Relaxed structures from a DFT study of Ir on Si's site in Si3N4 (P31c)

They can include metastable forms and reference structures, such as a clean host or a free molecule. Learned potentials proposed many of the starting structures, and made any amorphous part.

A periodic cell (IrN48Si35, charge -4, atomic moments summing to 0.8 μB), relaxed in r2SCAN:
84
Lattice="3.8763 -6.7139 5.6197 -7.7525 0 5.6197 -3.8763 -6.7139 -5.6197" pbc="T T T"
N -3.721 -6.772 -4.077
Si -5.46 -6.973 -3.967
N -2.656 -8.856 -2.617
N -2.647 -4.56 -2.612
N -6.446 -6.878 -2.473
N -1.647 -11.219 -1.433
N -5.003 -9.328 -1.281
N -8.827 -6.473 -1.281
N -1.044 -6.364 -1.28
N -1.161 -2.613 -1.277
Si -3.529 -8.369 -1.189
N -3.917 -6.654 -1.24
Si -5.546 -6.08 -1.207
Si -2.591 -5.546 -1.193
N -5.647 -4.342 -1.227
Si -6.134 -9.589 -0.003
Si -7.942 -7.267 -0.022
Si -0.278 -7.302 0.008
Si -5.272 -3.243 0.002
Si -2.306 -2.807 0.037
N -2.66 -8.603 0.182
N -6.319 -6.701 0.227
N -2.68 -4.527 0.21
Ir -1.393 -10.273 0.649
N -5.573 -9.007 1.548
N -8.707 -7.075 1.534
N -1.056 -6.944 1.542
N -5.04 -4.046 1.541
N -1.679 -2.215 1.536
Si 0.279 -11.713 1.582
Si -10.251 -7.884 1.616
Si -2.551 -7.84 1.649
Si -5.492 -7.26 1.644
Si -3.561 -4.974 1.638
N -3.887 -6.651 1.682
N -1.448 -11.855 1.928
N -7.757 -4.468 2.498
N -0.008 -4.447 2.458
N -3.919 -11.187 2.597
Si -2.271 -10.494 2.732
Si -4.11 -12.886 2.846
Si -7.981 -6.163 2.816
Si -0.221 -6.132 2.792
Si -6.193 -3.806 2.797
Si 1.592 -3.831 2.828
Si -9.123 -3.427 2.799
Si -1.338 -3.37 2.771
Si -5.229 -10.132 2.852
N -6.519 -11.301 3.033
N 1.368 -6.783 2.996
N -6.331 -6.666 3.031
N -2.633 -4.543 3.027
N -6.554 -2.122 3.017
N -2.774 -8.776 3.074
N -1.038 -6.372 4.337
N -5.556 -4.381 4.312
N -5.081 -9.278 4.363
Si 2.233 -6.137 4.379
Si -2.562 -5.552 4.442
Si -6.445 -12.299 4.463
Si -3.619 -8.374 4.473
N -3.894 -6.656 4.492
Si -5.528 -6.112 4.463
Si -7.439 -1.695 4.457
N -7.724 -8.917 5.32
N -0.038 -8.937 5.316
N -3.834 -2.239 5.283
Si -6.234 -9.614 5.638
Si -0.225 -7.246 5.608
Si -5.187 -3.269 5.584
N 1.417 -6.803 5.746
N -6.362 -6.671 5.839
N -2.653 -4.559 5.847
N -6.461 -2.141 5.794
N -6.331 -11.331 5.85
N -2.666 -8.784 5.854
N -5.516 -9.018 7.137
N -1.049 -6.986 7.142
N -5.03 -4.065 7.107
Si -5.54 -7.291 7.232
Si -2.579 -7.799 7.265
N -3.902 -6.685 7.267
Si -3.577 -4.984 7.276
N -3.876 -6.728 10.045

A periodic cell (IrN48Si35, charge -1, atomic moments summing to 1.6 μB), relaxed in r2SCAN:
84
Lattice="3.8763 -6.7139 5.6197 -7.7525 0 5.6197 -3.8763 -6.7139 -5.6197" pbc="T T T"
N -3.884 -6.722 -3.973
N -2.641 -8.821 -2.596
N -6.332 -6.702 -2.598
N -2.635 -4.616 -2.583
N -1.609 -11.127 -1.295
N -5.096 -9.282 -1.305
N -8.798 -6.429 -1.294
N -1.026 -6.403 -1.294
N -5.574 -4.435 -1.261
N -1.168 -2.627 -1.274
Si -3.568 -8.444 -1.158
N -3.879 -6.734 -1.156
Si -5.509 -6.164 -1.156
Si -2.568 -5.613 -1.147
Si -0.128 -7.254 -0.079
Si -1.388 -9.992 0.012
Si -6.196 -9.61 -0.012
Si -8.004 -7.284 -0.019
Si -5.25 -3.266 -0.017
Si -2.324 -2.897 -0.008
N -2.73 -9.012 0.159
N -6.382 -6.751 0.199
N -2.69 -4.577 0.22
N -0.7 -6.797 1.435
N -1.164 -10.826 1.547
N -5.616 -9.041 1.535
N -8.802 -7.009 1.508
N -5.049 -4.017 1.536
N -1.704 -2.312 1.516
Si -10.321 -7.838 1.636
Si -5.581 -7.309 1.631
Si -1.633 -0.582 1.637
Si 0.304 -11.736 1.651
N -4.07 -6.592 1.675
Si -3.608 -4.976 1.656
Ir -2.374 -7.63 1.816
N -3.907 -11.233 2.486
N -7.764 -4.468 2.486
N 0.033 -4.389 2.562
Si -4.105 -12.906 2.805
Si -2.333 -10.598 2.813
Si -5.227 -10.156 2.81
Si -8.001 -6.154 2.791
Si -0.114 -6.067 2.833
Si -6.196 -3.809 2.803
Si 1.62 -3.784 2.833
Si -9.121 -3.446 2.816
Si -1.365 -3.413 2.814
N -6.511 -11.322 3.025
N -6.386 -6.715 3.029
N 1.492 -6.662 3.025
N -2.635 -4.573 3.025
N -6.552 -2.13 3.045
N -2.764 -8.989 3.155
N -0.971 -6.366 4.336
N -5.567 -4.411 4.32
N -5.084 -9.35 4.361
N -3.845 -6.729 4.445
Si -5.465 -6.147 4.391
Si -2.537 -5.605 4.418
Si -6.436 -12.304 4.451
Si -3.612 -8.444 4.509
Si 2.288 -6.127 4.456
Si -7.447 -1.712 4.462
N -7.773 -8.957 5.317
N -0.014 -8.948 5.274
N -3.901 -2.254 5.294
Si -6.214 -9.613 5.635
Si -0.205 -7.26 5.605
Si -5.239 -3.294 5.612
N -6.223 -6.789 5.764
N 1.435 -6.736 5.826
N -2.665 -4.591 5.816
N -6.521 -2.137 5.841
N -6.542 -11.306 5.851
N -2.658 -8.842 5.874
N -1.013 -7.053 7.143
N -5.026 -4.097 7.146
N -5.588 -9.031 7.167
Si -5.485 -7.293 7.243
Si -3.55 -5.017 7.249
Si -2.551 -7.843 7.275
N -3.854 -6.718 7.269
N -3.855 -6.728 10.094

A periodic cell (IrN48Si35, charge +1), relaxed in r2SCAN:
84
Lattice="3.8763 -6.7139 5.6197 -7.7525 0 5.6197 -3.8763 -6.7139 -5.6197" pbc="T T T"
N -3.878 -6.72 -3.976
N -2.649 -8.831 -2.578
N -6.326 -6.666 -2.613
N -2.626 -4.603 -2.592
N -1.681 -11.104 -1.273
N -5.045 -9.323 -1.286
N -8.796 -6.425 -1.305
N -1.023 -6.402 -1.294
N -5.568 -4.432 -1.255
N -1.165 -2.615 -1.279
Si -3.574 -8.402 -1.172
N -3.881 -6.712 -1.166
Si -5.514 -6.157 -1.163
Si -2.563 -5.592 -1.167
Si -0.143 -7.283 -0.101
Si -1.331 -9.993 0.011
Si -6.191 -9.611 -0.015
Si -8.012 -7.284 -0.027
Si -5.237 -3.271 -0.009
Si -2.31 -2.885 -0.012
N -2.627 -8.848 0.198
N -6.382 -6.751 0.186
N -2.669 -4.574 0.218
N -1.145 -10.819 1.539
N -5.58 -9.034 1.525
N -8.792 -7.014 1.514
N -0.824 -6.961 1.479
N -5.045 -4.034 1.541
N -1.706 -2.308 1.526
Si 0.33 -11.741 1.641
Si -10.314 -7.837 1.641
Si -5.603 -7.31 1.606
N -4.032 -6.604 1.576
Si -3.591 -4.93 1.642
Si -1.631 -0.576 1.63
Ir -2.501 -7.715 1.836
N -3.898 -11.207 2.477
N -7.754 -4.461 2.488
N 0.025 -4.429 2.5
Si -4.109 -12.894 2.794
Si -2.302 -10.662 2.81
Si -5.242 -10.164 2.801
Si -7.991 -6.144 2.784
Si -0.128 -6.092 2.83
Si -6.192 -3.804 2.815
Si 1.606 -3.793 2.815
Si -9.107 -3.434 2.811
Si -1.346 -3.422 2.801
N -6.516 -11.314 3.025
N -6.355 -6.702 3.016
N 1.474 -6.666 3.017
N -2.617 -4.605 3.013
N -6.541 -2.124 3.051
N -2.653 -8.988 3.173
N -5.041 -9.352 4.343
N -1.016 -6.421 4.299
N -5.555 -4.407 4.327
Si -6.435 -12.309 4.445
N -3.844 -6.739 4.395
Si -5.483 -6.134 4.406
Si -2.543 -5.591 4.438
Si -3.596 -8.445 4.548
Si 2.269 -6.123 4.458
Si -7.446 -1.699 4.464
N -7.733 -8.972 5.284
N -0.011 -8.955 5.278
N -3.889 -2.255 5.291
Si -6.174 -9.629 5.627
Si -0.209 -7.272 5.603
Si -5.237 -3.284 5.616
N -6.527 -11.309 5.841
N -6.269 -6.755 5.792
N 1.425 -6.733 5.823
N -2.659 -4.59 5.823
N -6.517 -2.127 5.845
N -2.641 -8.843 5.885
N -5.568 -9.026 7.15
N -1.019 -7.031 7.13
N -5.024 -4.092 7.149
Si -5.483 -7.294 7.246
N -3.858 -6.715 7.245
Si -2.546 -7.835 7.288
Si -3.556 -5.015 7.252
N -3.869 -6.712 10.081

A periodic cell (IrN48Si35, charge +3), relaxed in r2SCAN:
84
Lattice="3.8763 -6.7139 5.6197 -7.7525 0 5.6197 -3.8763 -6.7139 -5.6197" pbc="T T T"
N -3.889 -6.726 -3.942
N -2.655 -8.841 -2.584
N -6.335 -6.668 -2.597
N -2.638 -4.607 -2.583
N -1.69 -11.125 -1.284
N -5.051 -9.339 -1.281
N -8.798 -6.417 -1.293
N -1.042 -6.412 -1.286
N -5.588 -4.418 -1.255
N -1.174 -2.622 -1.273
Si -3.603 -8.408 -1.223
Si -2.56 -5.579 -1.159
N -3.9 -6.709 -1.114
Si -5.548 -6.138 -1.148
Si -0.137 -7.285 -0.117
Si -1.308 -10.05 -0.006
Si -6.205 -9.62 -0.011
Si -8.02 -7.282 -0.02
Si -5.247 -3.267 -0.004
Si -2.318 -2.886 -0.008
N -2.627 -8.86 0.17
N -6.382 -6.749 0.209
N -2.676 -4.583 0.23
N -1.162 -10.822 1.541
N -5.585 -9.05 1.53
N -8.8 -7.016 1.519
N -0.83 -6.994 1.501
N -5.064 -4.058 1.54
N -1.718 -2.317 1.535
Si -10.308 -7.846 1.638
Si -5.651 -7.345 1.635
N -4.016 -6.654 1.609
Si -3.595 -4.906 1.648
Si -1.655 -0.591 1.645
Si 0.318 -11.735 1.656
Ir -2.493 -7.759 1.727
N -3.907 -11.201 2.477
N -7.769 -4.465 2.49
N 0.014 -4.447 2.5
Si -4.12 -12.892 2.801
Si -2.318 -10.66 2.809
Si -5.26 -10.178 2.809
Si -8.01 -6.14 2.785
Si -6.209 -3.807 2.817
Si 1.597 -3.809 2.804
Si -9.116 -3.435 2.817
Si -1.355 -3.439 2.796
Si -0.134 -6.1 2.862
N -6.531 -11.324 3.032
N -6.37 -6.706 3.036
N 1.46 -6.69 3.032
N -2.624 -4.622 3.018
N -6.554 -2.127 3.047
N -2.661 -8.95 3.139
N -5.054 -9.356 4.343
N -1.031 -6.433 4.311
N -5.569 -4.402 4.328
N -3.874 -6.729 4.395
Si -5.508 -6.115 4.424
Si -6.437 -12.313 4.453
Si -3.618 -8.438 4.549
Si 2.252 -6.141 4.469
Si -2.547 -5.595 4.451
Si -7.452 -1.722 4.467
N -7.753 -8.976 5.277
N -0.018 -8.961 5.288
N -3.892 -2.252 5.295
Si -6.182 -9.634 5.634
Si -0.224 -7.28 5.617
Si -5.243 -3.284 5.612
N -6.561 -11.309 5.844
N -6.285 -6.754 5.808
N 1.414 -6.74 5.837
N -2.669 -4.596 5.83
N -6.521 -2.128 5.847
N -2.65 -8.834 5.873
N -1.029 -7.029 7.141
N -5.035 -4.095 7.144
N -5.585 -9.034 7.153
Si -2.548 -7.839 7.289
Si -5.501 -7.31 7.258
N -3.873 -6.719 7.252
Si -3.57 -5.01 7.258
N -3.878 -6.725 10.102

A periodic cell (IrN48Si35, charge -3), relaxed in r2SCAN:
84
Lattice="3.8763 -6.7139 5.6197 -7.7525 0 5.6197 -3.8763 -6.7139 -5.6197" pbc="T T T"
N -3.863 -6.74 -3.979
N -6.307 -6.692 -2.569
N -2.6 -4.636 -2.597
N -2.646 -8.854 -2.548
N -5.078 -9.319 -1.289
N -8.79 -6.432 -1.286
N -1.01 -6.405 -1.275
N -1.164 -2.597 -1.307
N -1.65 -11.089 -1.236
N -3.832 -6.772 -1.198
N -5.504 -4.537 -1.169
Si -3.549 -8.463 -1.082
Si -5.466 -6.233 -1.052
Si -2.548 -5.614 -1.133
Si -6.281 -9.65 -0.068
Si -5.272 -3.164 -0.111
Si -8.02 -7.348 -0.03
Si -2.311 -2.839 -0.034
Si -1.416 -9.946 0.112
Si -0.218 -7.249 0.055
N -6.402 -6.917 0.186
N -2.637 -4.499 0.176
N -2.746 -8.917 0.322
N -4.282 -6.26 1.351
N -5.86 -9.159 1.506
N -8.804 -7.058 1.515
N -0.901 -6.926 1.516
N -4.989 -3.763 1.532
N -1.677 -2.291 1.51
Si 0.338 -11.759 1.641
N -1.141 -10.892 1.562
Si -5.485 -7.407 1.647
Si -3.617 -4.814 1.583
Si -10.322 -7.876 1.67
Si -1.625 -0.563 1.658
Ir -3.207 -7.781 2.136
N -3.842 -11.191 2.523
N -7.732 -4.487 2.471
N 0.037 -4.431 2.532
Si -4.075 -12.873 2.823
Si -5.21 -10.131 2.766
Si -7.979 -6.196 2.801
Si -0.179 -6.151 2.756
Si -6.166 -3.775 2.768
Si -9.094 -3.459 2.798
Si -1.33 -3.42 2.797
Si -2.22 -10.648 2.907
Si 1.604 -3.815 2.856
N -6.476 -11.357 2.994
N -6.397 -6.804 3.017
N 1.49 -6.641 3.023
N -2.629 -4.542 2.983
N -6.562 -2.106 3.064
N -2.25 -9.085 3.436
N -3.815 -6.79 4.177
N -0.966 -6.331 4.336
Si -5.502 -6.205 4.341
Si -2.533 -5.614 4.334
N -5.596 -4.455 4.295
Si -6.422 -12.303 4.436
N -5.06 -9.397 4.357
Si -3.538 -8.55 4.405
Si 2.272 -6.097 4.462
Si -7.454 -1.692 4.467
N -3.984 -2.308 5.193
N 0.013 -8.879 5.254
N -7.782 -8.961 5.355
Si -6.211 -9.61 5.625
Si -0.205 -7.212 5.604
Si -5.288 -3.342 5.598
N -2.745 -4.644 5.744
N -6.53 -11.311 5.837
N -6.24 -6.789 5.77
N 1.444 -6.708 5.844
N -2.714 -8.802 5.903
N -6.555 -2.162 5.859
N -5.574 -9.037 7.16
Si -5.498 -7.294 7.242
N -1.011 -7.009 7.153
N -3.868 -6.713 7.229
Si -3.552 -5.016 7.231
N -5.035 -4.098 7.157
Si -2.55 -7.827 7.28
N -3.862 -6.707 10.09

A periodic cell (IrN48Si35, charge -2, atomic moments summing to 0.8 μB), relaxed in r2SCAN:
84
Lattice="3.8763 -6.7139 5.6197 -7.7525 0 5.6197 -3.8763 -6.7139 -5.6197" pbc="T T T"
N -3.885 -6.722 -3.971
N -2.633 -8.801 -2.578
N -6.338 -6.723 -2.592
N -2.636 -4.625 -2.575
N -1.589 -11.126 -1.279
N -5.127 -9.261 -1.304
N -8.796 -6.432 -1.286
N -1.014 -6.4 -1.316
N -5.594 -4.421 -1.277
N -1.165 -2.632 -1.272
N -3.887 -6.732 -1.161
Si -5.513 -6.156 -1.162
Si -3.584 -8.447 -1.135
Si -2.557 -5.635 -1.132
Si -0.159 -7.252 -0.066
Si -1.418 -9.981 0.035
Si -6.21 -9.612 -0.008
Si -7.999 -7.286 -0.016
Si -5.249 -3.275 -0.02
Si -2.325 -2.904 -0.006
N -2.801 -9.072 0.181
N -6.377 -6.755 0.198
N -2.695 -4.576 0.214
N -0.587 -6.622 1.403
N -5.649 -9.053 1.537
N -8.801 -7.01 1.505
N -5.041 -4.042 1.53
N -1.702 -2.318 1.517
N -1.167 -10.824 1.559
Si -10.32 -7.836 1.642
Si -5.555 -7.325 1.63
Si -3.592 -5.04 1.646
Si -1.632 -0.589 1.644
Si 0.298 -11.732 1.661
Ir -2.207 -7.555 1.723
N -4.042 -6.656 1.682
N -3.91 -11.266 2.477
N -7.765 -4.464 2.474
N 0.041 -4.356 2.634
Si -4.107 -12.924 2.81
Si -2.365 -10.553 2.793
Si -5.186 -10.141 2.812
Si -7.991 -6.152 2.782
Si -6.189 -3.823 2.797
Si -9.128 -3.453 2.818
Si -1.378 -3.409 2.829
Si -0.1 -6.041 2.873
Si 1.629 -3.766 2.863
N -6.495 -11.323 3.027
N -2.915 -8.973 3.033
N -6.376 -6.702 3.008
N 1.507 -6.652 3.038
N -2.643 -4.573 3.025
N -6.553 -2.139 3.033
N -5.58 -4.417 4.329
N -5.095 -9.363 4.382
N -3.838 -6.723 4.444
N -0.958 -6.344 4.373
Si -5.462 -6.16 4.382
Si -2.537 -5.606 4.418
Si -6.43 -12.297 4.455
Si -3.619 -8.443 4.453
Si 2.302 -6.123 4.466
Si -7.442 -1.716 4.457
N -7.796 -8.96 5.321
N -0.012 -8.949 5.275
N -3.915 -2.257 5.294
Si -6.234 -9.605 5.643
Si -0.2 -7.263 5.616
Si -5.247 -3.3 5.621
N -6.202 -6.85 5.729
N -2.653 -8.835 5.837
N 1.444 -6.742 5.832
N -2.681 -4.592 5.815
N -6.528 -2.142 5.848
N -6.547 -11.306 5.859
N -5.606 -9.033 7.182
Si -5.495 -7.292 7.238
N -1.013 -7.075 7.151
N -5.029 -4.096 7.161
Si -2.56 -7.852 7.255
N -3.856 -6.72 7.27
Si -3.545 -5.015 7.261
N -3.844 -6.732 10.098

A periodic cell (IrN48Si35, charge -2, atomic moments summing to 2.4 μB), relaxed in r2SCAN:
84
Lattice="3.8763 -6.7139 5.6197 -7.7525 0 5.6197 -3.8763 -6.7139 -5.6197" pbc="T T T"
N -3.879 -6.726 -3.979
N -2.628 -8.822 -2.598
N -6.332 -6.701 -2.595
N -2.625 -4.631 -2.582
N -1.544 -11.14 -1.305
N -5.15 -9.259 -1.338
N -8.797 -6.418 -1.295
N -1.023 -6.395 -1.275
N -1.17 -2.622 -1.279
Si -3.594 -8.476 -1.182
N -3.88 -6.759 -1.175
N -5.547 -4.452 -1.235
Si -5.505 -6.175 -1.146
Si -2.568 -5.631 -1.13
Si -1.39 -10.014 0.027
Si -6.212 -9.599 -0.021
Si -8.02 -7.284 -0.021
Si -0.18 -7.243 0.004
Si -5.25 -3.248 -0.016
Si -2.328 -2.893 -0.014
N -2.854 -9.221 0.1
N -6.406 -6.763 0.189
N -2.699 -4.564 0.21
N -5.631 -9.031 1.528
Ir -2.433 -7.718 1.53
N -8.81 -7.004 1.511
N -0.679 -6.795 1.516
N -1.692 -2.315 1.508
Si 0.315 -11.738 1.65
N -1.156 -10.853 1.555
Si -10.321 -7.843 1.636
Si -5.6 -7.286 1.631
N -4.138 -6.538 1.627
Si -3.621 -4.976 1.639
N -5.035 -3.962 1.552
Si -1.631 -0.581 1.643
N -3.877 -11.2 2.513
N -7.761 -4.467 2.487
N 0.05 -4.39 2.614
Si -4.092 -12.877 2.81
Si -2.29 -10.556 2.849
Si -5.218 -10.141 2.803
Si -8.009 -6.155 2.811
Si -6.191 -3.803 2.805
Si -9.122 -3.449 2.813
Si -1.369 -3.427 2.804
Si -0.106 -6.08 2.87
Si 1.637 -3.789 2.853
N -6.493 -11.319 3.014
N -6.405 -6.726 3.038
N 1.512 -6.66 3.049
N -2.628 -4.593 3.005
N -6.551 -2.125 3.052
N -2.602 -8.954 3.205
N -5.068 -9.327 4.345
N -5.578 -4.419 4.326
Si -6.43 -12.294 4.449
N -3.846 -6.727 4.426
N -0.979 -6.361 4.359
Si -5.478 -6.164 4.394
Si -2.543 -5.604 4.409
Si -3.561 -8.438 4.469
Si 2.31 -6.128 4.466
Si -7.446 -1.713 4.464
N -7.791 -8.951 5.329
N -0.01 -8.93 5.28
N -3.924 -2.255 5.294
Si -6.215 -9.586 5.623
Si -0.206 -7.248 5.615
Si -5.25 -3.304 5.616
N -6.533 -11.293 5.845
N -6.233 -6.796 5.771
N 1.441 -6.728 5.833
N -2.677 -4.583 5.805
N -6.53 -2.146 5.846
N -2.665 -8.832 5.887
N -5.589 -9.03 7.169
Si -5.496 -7.289 7.249
N -1.012 -7.03 7.154
Si -3.546 -5.014 7.246
N -5.024 -4.098 7.15
Si -2.551 -7.835 7.28
N -3.856 -6.711 7.272
N -3.837 -6.73 10.105

A periodic cell (IrN48Si35, atomic moments summing to 0.8 μB), relaxed in r2SCAN:
84
Lattice="3.8763 -6.7139 5.6197 -7.7525 0 5.6197 -3.8763 -6.7139 -5.6197" pbc="T T T"
N -3.892 -6.718 -3.973
N -2.663 -8.83 -2.604
N -6.337 -6.688 -2.6
N -2.639 -4.606 -2.582
N -1.668 -11.106 -1.277
N -5.05 -9.319 -1.282
N -8.798 -6.425 -1.299
N -1.03 -6.402 -1.294
N -5.576 -4.43 -1.253
N -1.172 -2.623 -1.27
Si -3.567 -8.404 -1.177
N -3.891 -6.713 -1.162
Si -5.521 -6.156 -1.155
Si -2.57 -5.602 -1.153
Si -0.119 -7.281 -0.116
Si -1.34 -9.976 0.003
Si -6.191 -9.611 -0.007
Si -8.008 -7.283 -0.022
Si -5.25 -3.269 -0.005
Si -2.323 -2.899 -0.001
N -2.599 -8.833 0.139
N -6.383 -6.75 0.201
N -2.684 -4.585 0.229
N -0.73 -6.945 1.448
N -1.16 -10.799 1.546
N -5.606 -9.04 1.538
N -8.804 -7.008 1.51
N -5.052 -4.034 1.542
N -1.711 -2.313 1.528
Si -10.324 -7.833 1.632
Si -5.599 -7.309 1.636
Si -1.642 -0.581 1.637
Si 0.305 -11.735 1.653
N -4.067 -6.616 1.676
Si -3.612 -4.977 1.654
Ir -2.407 -7.7 1.815
N -3.901 -11.212 2.482
N -7.766 -4.462 2.487
N 0.024 -4.423 2.51
Si -4.108 -12.893 2.798
Si -2.322 -10.608 2.825
Si -5.239 -10.159 2.813
Si -8.005 -6.146 2.788
Si -0.113 -6.095 2.815
Si -6.199 -3.805 2.81
Si 1.604 -3.791 2.816
Si -9.12 -3.439 2.819
Si -1.355 -3.426 2.81
N -6.516 -11.319 3.03
N -6.391 -6.715 3.037
N 1.49 -6.663 3.026
N -2.625 -4.6 3.017
N -6.551 -2.125 3.05
N -2.735 -8.978 3.194
N -1.004 -6.413 4.293
N -5.562 -4.406 4.322
N -5.068 -9.358 4.363
N -3.851 -6.73 4.44
Si -5.475 -6.135 4.398
Si -2.545 -5.6 4.432
Si -6.438 -12.309 4.453
Si -3.62 -8.442 4.544
Si 2.275 -6.12 4.464
Si -7.452 -1.706 4.464
N -7.728 -8.973 5.271
N -0.016 -8.957 5.281
N -3.892 -2.254 5.291
Si -6.187 -9.632 5.637
Si -0.214 -7.271 5.598
Si -5.237 -3.286 5.611
N -6.243 -6.76 5.781
N 1.421 -6.734 5.826
N -2.657 -4.593 5.824
N -6.517 -2.128 5.839
N -6.54 -11.313 5.854
N -2.655 -8.842 5.889
N -1.021 -7.034 7.132
N -5.025 -4.092 7.147
N -5.581 -9.027 7.163
Si -5.484 -7.291 7.245
Si -2.55 -7.836 7.286
N -3.857 -6.715 7.264
Si -3.553 -5.015 7.254
N -3.867 -6.719 10.093

A periodic cell (IrN48Si35, charge +2, atomic moments summing to 0.8 μB), relaxed in r2SCAN:
84
Lattice="3.8763 -6.7139 5.6197 -7.7525 0 5.6197 -3.8763 -6.7139 -5.6197" pbc="T T T"
N -3.878 -6.724 -3.949
N -2.642 -8.836 -2.585
N -6.327 -6.668 -2.609
N -2.627 -4.606 -2.592
N -1.681 -11.119 -1.281
N -5.043 -9.335 -1.289
N -8.793 -6.42 -1.304
N -1.026 -6.41 -1.292
N -5.573 -4.424 -1.261
N -1.161 -2.619 -1.284
Si -3.586 -8.409 -1.209
Si -5.531 -6.147 -1.161
Si -2.553 -5.583 -1.17
N -3.886 -6.712 -1.123
Si -0.129 -7.285 -0.114
Si -1.31 -10.03 -0.003
Si -6.196 -9.619 -0.02
Si -8.013 -7.284 -0.03
Si -5.237 -3.266 -0.014
Si -2.305 -2.882 -0.018
N -2.624 -8.857 0.18
N -6.377 -6.75 0.194
N -2.663 -4.577 0.216
N -1.148 -10.822 1.536
N -5.576 -9.046 1.519
N -8.789 -7.016 1.512
N -0.815 -6.974 1.491
N -5.048 -4.049 1.532
N -1.706 -2.313 1.525
Si 0.331 -11.742 1.643
Si -10.307 -7.841 1.634
Si -5.633 -7.335 1.616
N -4.015 -6.636 1.572
Si -3.583 -4.91 1.633
Si -1.636 -0.582 1.634
Ir -2.484 -7.739 1.758
N -3.897 -11.207 2.47
N -7.754 -4.465 2.485
N 0.026 -4.438 2.496
Si -4.111 -12.896 2.792
Si -2.305 -10.664 2.803
Si -5.246 -10.175 2.801
Si -7.996 -6.142 2.78
Si -0.118 -6.093 2.848
Si -6.194 -3.804 2.811
Si 1.61 -3.804 2.806
Si -9.106 -3.436 2.808
Si -1.345 -3.432 2.791
N -6.52 -11.319 3.022
N -6.355 -6.703 3.021
N 1.475 -6.682 3.02
N -2.612 -4.62 3.006
N -6.542 -2.126 3.042
N -2.656 -8.968 3.139
N -5.043 -9.353 4.336
N -1.018 -6.43 4.3
N -5.554 -4.405 4.321
Si -6.435 -12.313 4.442
N -3.854 -6.734 4.372
Si -5.488 -6.125 4.411
Si -2.54 -5.597 4.439
Si -3.603 -8.439 4.537
Si 2.271 -6.139 4.46
Si -7.441 -1.708 4.46
N -7.739 -8.974 5.278
N -0.007 -8.96 5.277
N -3.886 -2.253 5.288
Si -6.172 -9.633 5.626
Si -0.21 -7.278 5.607
Si -5.235 -3.285 5.61
N -6.539 -11.31 5.837
N -6.27 -6.754 5.796
N 1.425 -6.738 5.827
N -2.66 -4.595 5.82
N -6.512 -2.128 5.842
N -2.64 -8.838 5.867
N -5.57 -9.031 7.145
N -1.019 -7.034 7.13
N -5.024 -4.096 7.142
Si -5.481 -7.302 7.247
N -3.859 -6.72 7.236
Si -3.559 -5.019 7.25
Si -2.545 -7.837 7.28
N -3.867 -6.721 10.089

A periodic cell (IrN48Si35, charge -5), relaxed in r2SCAN:
84
Lattice="3.8763 -6.7139 5.6197 -7.7525 0 5.6197 -3.8763 -6.7139 -5.6197" pbc="T T T"
N -3.884 -6.715 -4.018
N -6.37 -6.683 -2.625
N -2.593 -4.631 -2.584
N -2.643 -8.789 -2.544
N -5.237 -9.164 -1.354
N -1.444 -11.122 -1.311
N -3.986 -6.716 -1.32
N -8.805 -6.419 -1.301
N -0.908 -6.338 -1.267
N -1.153 -2.633 -1.278
Si -5.534 -6.124 -1.19
N -5.612 -4.396 -1.24
Si -3.601 -8.464 -1.029
Si -2.514 -6.068 -0.685
N -3.149 -9.741 0.027
Si -6.22 -9.569 -0.019
Si -0.282 -7.353 0.04
Si -8.02 -7.26 -0.006
Si -5.25 -3.232 -0.022
Si -2.317 -2.946 -0.027
Si -1.437 -9.882 0.101
N -6.407 -6.729 0.183
N -2.698 -4.592 0.263
Ir -2.459 -7.882 0.941
N -5.669 -9.003 1.542
N -8.807 -6.991 1.524
N -1.698 -2.311 1.497
N -1.125 -10.848 1.574
Si -5.549 -7.243 1.621
N -0.784 -6.808 1.557
N -5.021 -3.917 1.561
Si -1.63 -0.564 1.632
Si 0.352 -11.714 1.7
Si -10.33 -7.821 1.682
N -4.091 -6.522 1.683
Si -3.622 -4.965 1.685
N -7.735 -4.425 2.449
N -3.873 -11.182 2.525
N 0.039 -4.37 2.676
Si -4.11 -12.848 2.799
Si -2.286 -10.472 2.81
Si -5.196 -10.113 2.797
Si -8.013 -6.099 2.817
Si -6.187 -3.78 2.807
Si -9.152 -3.482 2.813
Si -1.376 -3.383 2.841
Si -0.157 -6.084 2.855
Si 1.63 -3.755 2.932
N -6.472 -11.31 3.006
N -6.393 -6.682 3.013
N 1.485 -6.65 3.048
N -2.636 -4.557 3.044
N -6.544 -2.096 3.049
N -2.617 -8.86 3.056
N -5.007 -9.324 4.342
N -5.596 -4.395 4.344
Si -3.515 -8.399 4.369
N -3.864 -6.693 4.444
N -1.001 -6.352 4.381
Si -5.52 -6.163 4.415
Si -2.557 -5.58 4.43
Si -6.44 -12.281 4.451
Si 2.31 -6.085 4.451
Si -7.45 -1.703 4.469
N -7.685 -9.011 5.25
N 0.008 -8.934 5.284
N -3.948 -2.237 5.321
Si -6.153 -9.614 5.617
Si -0.202 -7.244 5.61
Si -5.27 -3.285 5.643
N -2.643 -8.781 5.836
N -6.275 -6.795 5.787
N 1.439 -6.713 5.818
N -2.699 -4.557 5.826
N -6.484 -11.314 5.85
N -6.542 -2.126 5.867
N -1.026 -7.013 7.145
N -5.543 -9.018 7.163
Si -5.524 -7.281 7.241
N -5.049 -4.071 7.177
Si -2.568 -7.815 7.257
N -3.873 -6.69 7.276
Si -3.571 -4.987 7.268
N -3.843 -6.727 10.086
